Relaxed structures: Sr2YTaO6

Hydrostatic pressure was applied to Sr2YTaO6. The atoms and the lattice relaxed at each pressure.

Sr2YTaO6 (P21/c), relaxed in r2SCAN (VASP):
{"group": "P2_1/c", "cell": {"a": 5.816, "b": 5.889, "c": 10.084, "beta": 125.03}, "sites": [["O", "4e", 0.1853, 0.5233, 0.7653], ["O", "4e", 0.2674, 0.1978, 0.5406], ["O", "4e", 0.3491, 0.726, 0.5442], ["Sr", "4e", 0.2579, 0.5359, 0.2497], ["Ta", "2d", 0.5, 0, 0.5], ["Y", "2a", 0, 0, 0]]}

Sr2YTaO6 (P21/c), relaxed in PBEsol (VASP):
{"group": "P2_1/c", "cell": {"a": 5.781, "b": 5.867, "c": 10.024, "beta": 125.0}, "sites": [["O", "4e", 0.1817, 0.5252, 0.7648], ["O", "4e", 0.2678, 0.1978, 0.5423], ["O", "4e", 0.3513, 0.725, 0.5464], ["Sr", "4e", 0.2588, 0.5381, 0.2495], ["Ta", "2d", 0.5, 0, 0.5], ["Y", "2a", 0, 0, 0]]}

Sr2YTaO6 (P21/c), at 4 GPa, relaxed in r2SCAN (VASP):
{"group": "P2_1/c", "cell": {"a": 5.769, "b": 5.839, "c": 10.001, "beta": 125.05}, "sites": [["O", "4e", 0.1828, 0.5235, 0.7648], ["O", "4e", 0.2665, 0.1968, 0.5417], ["O", "4e", 0.3511, 0.724, 0.545], ["Sr", "4e", 0.258, 0.537, 0.2497], ["Ta", "2d", 0.5, 0, 0.5], ["Y", "2a", 0, 0, 0]]}

Sr2YTaO6 (P21/c), at 4 GPa, relaxed in PBEsol (VASP):
{"group": "P2_1/c", "cell": {"a": 5.733, "b": 5.818, "c": 9.94, "beta": 125.02}, "sites": [["O", "4e", 0.1791, 0.5254, 0.7643], ["O", "4e", 0.2668, 0.1967, 0.5433], ["O", "4e", 0.3535, 0.7229, 0.5472], ["Sr", "4e", 0.2588, 0.5393, 0.2496], ["Ta", "2d", 0.5, 0, 0.5], ["Y", "2a", 0, 0, 0]]}

Sr2YTaO6 (P21/c), at 8 GPa, relaxed in r2SCAN (VASP):
{"group": "P2_1/c", "cell": {"a": 5.726, "b": 5.795, "c": 9.926, "beta": 125.07}, "sites": [["O", "4e", 0.1806, 0.5236, 0.7644], ["O", "4e", 0.2658, 0.196, 0.5427], ["O", "4e", 0.3529, 0.7222, 0.5457], ["Sr", "4e", 0.2581, 0.5381, 0.2497], ["Ta", "2d", 0.5, 0, 0.5], ["Y", "2a", 0, 0, 0]]}

Sr2YTaO6 (P21/c), at 8 GPa, relaxed in PBEsol (VASP):
{"group": "P2_1/c", "cell": {"a": 5.69, "b": 5.773, "c": 9.865, "beta": 125.04}, "sites": [["O", "4e", 0.1769, 0.5256, 0.7639], ["O", "4e", 0.2659, 0.1957, 0.5443], ["O", "4e", 0.3553, 0.721, 0.5478], ["Sr", "4e", 0.2589, 0.5405, 0.2496], ["Ta", "2d", 0.5, 0, 0.5], ["Y", "2a", 0, 0, 0]]}

Sr2YTaO6 (P21/c), at 12 GPa, relaxed in r2SCAN (VASP):
{"group": "P2_1/c", "cell": {"a": 5.687, "b": 5.755, "c": 9.859, "beta": 125.09}, "sites": [["O", "4e", 0.1786, 0.5236, 0.764], ["O", "4e", 0.2651, 0.1951, 0.5435], ["O", "4e", 0.3545, 0.7205, 0.5462], ["Sr", "4e", 0.2582, 0.5393, 0.2497], ["Ta", "2d", 0.5, 0, 0.5], ["Y", "2a", 0, 0, 0]]}

Sr2YTaO6 (P21/c), at 12 GPa, relaxed in PBEsol (VASP):
{"group": "P2_1/c", "cell": {"a": 5.65, "b": 5.733, "c": 9.798, "beta": 125.06}, "sites": [["O", "4e", 0.1749, 0.5256, 0.7635], ["O", "4e", 0.2651, 0.1948, 0.5451], ["O", "4e", 0.357, 0.7192, 0.5483], ["Sr", "4e", 0.259, 0.5417, 0.2496], ["Ta", "2d", 0.5, 0, 0.5], ["Y", "2a", 0, 0, 0]]}
